Relaxed structures: Cs4CdZnPb2

In Cs4CdZnPb2, every Pb atom was replaced by Si, Ge or Sn. Each began in the structure of Cs4CdZnPb2, and the atoms and the lattice relaxed within its symmetry.

Cs4CdZnPb2 (C2/m), relaxed in PBEsol (VASP):
{"group": "C2/m", "cell": {"a": 8.467, "b": 11.958, "c": 7.01, "beta": 90.58}, "sites": [["Cd", "2a", 0, 0, 0], ["Cs", "8j", 0.1576, 0.3324, 0.75], ["Pb", "4i", 0.2486, 0, 0.7364], ["Zn", "2c", 0, 0, 0.5]]}

Cs4CdZnSi2 (C2/m), relaxed in PBEsol (VASP):
{"group": "C2/m", "cell": {"a": 8.004, "b": 11.417, "c": 6.571, "beta": 90.38}, "sites": [["Cd", "2a", 0, 0, 0], ["Cs", "8j", 0.1464, 0.3321, 0.7486], ["Si", "4i", 0.2258, 0, 0.7332], ["Zn", "2c", 0, 0, 0.5]]}

Cs4CdZnGe2 (C2/m), relaxed in PBEsol (VASP):
{"group": "C2/m", "cell": {"a": 8.061, "b": 11.472, "c": 6.609, "beta": 90.36}, "sites": [["Cd", "2a", 0, 0, 0], ["Cs", "8j", 0.1469, 0.3321, 0.7489], ["Ge", "4i", 0.232, 0, 0.7327], ["Zn", "2c", 0, 0, 0.5]]}

Cs4CdZnGe2 (C2/m), held on the lattice of Cs4CdZnPb2, relaxed in r2SCAN (VASP):
{"group": "C2/m", "cell": {"a": 8.59, "b": 12.17, "c": 7.163, "beta": 90.64}, "sites": [["Cd", "2a", 0, 0, 0], ["Cs", "8j", 0.1559, 0.3342, 0.7464], ["Ge", "4i", 0.2084, 0, 0.7344], ["Zn", "2c", 0, 0, 0.5]]}

Cs4CdZnGe2 (C2/m), held on the lattice of Cs4CdZnPb2, relaxed in PBEsol (VASP):
{"group": "C2/m", "cell": {"a": 8.465, "b": 11.957, "c": 7.013, "beta": 90.58}, "sites": [["Cd", "2a", 0, 0, 0], ["Cs", "8j", 0.1558, 0.3336, 0.7468], ["Ge", "4i", 0.2149, 0, 0.7347], ["Zn", "2c", 0, 0, 0.5]]}
